Crystal record: Ge3Ta5C5Sn3 (P3m1)

Ge3Ta5C5Sn3 was modelled from Ge3Si5C5Sn3 (P3m1; itself made from SiC by substitution) by replacing Si by Ta.

We optimised the atoms and lattice with plane-wave rev-vdW-DF2 in VASP, keeping the symmetry. We then ran rSCAN (VASP) on the result.

Computing times, on virtual CPUs of a shared server
Method | k-points | Work | Runs | Total CPU time
rev-vdW-DF2 (VASP) | 10×10×1 or 11×11×1 | 4 cells of 16 atoms, relaxed | 27 | 9.1 h
rSCAN (VASP) | 10×10×1 or 11×11×1 | 4 cells of 16 atoms, fixed geometry | 15 | 3.7 h
This crystal was computed as one of a series. A total includes any relaxation, mostly from another method's geometry, and further runs for band edges, spin states, other properties or references, whose cells and meshes can differ.

A machine-learned potential finds that this structure, once disturbed, distorts and gains at least 121 meV per atom. The formation energy's elemental references include diamond-cubic C. The density of states is a broadened average over interpolated bands, and can be 20% or more from the value at the Fermi level itself.

The crystal is trigonal (P3m1). Its primitive cell in fractional coordinates:
a, b, c = 3.333, 3.333, 29.549 Å; α, β, γ = 90°, 90°, 120°
C 0.6667 0.3333 0.377
C 0 0 0.8362
C 0.6667 0.3333 0.9354
C 0.6667 0.3333 0.7303
C 0 0 0.4701
Ta 0.6667 0.3333 0.8645
Ta 0.6667 0.3333 0.6608
Ta 0.3333 0.6667 0.9602
Ta 0 0 0.4001
Ta 0 0 0.1161
Ge 0 0 0.2022
Ge 0.3333 0.6667 0.5932
Ge 0.3333 0.6667 0.0495
Sn 0 0 0.7605
Sn 0.6667 0.3333 0.2942
Sn 0.3333 0.6667 0.5017

Property | rev-vdW-DF2 | rSCAN
Formation energy (eV/atom) | 0.458 | n/a
Volume per atom (Å³) | 17.77 | n/a
Density of states within 0.4 eV of E_F (states/eV per atom) | 0.55 | 0.50

It has no band gap in rev-vdW-DF2, and the states at the Fermi level are mainly Ta d.

In rev-vdW-DF2 it is unstable against its elements.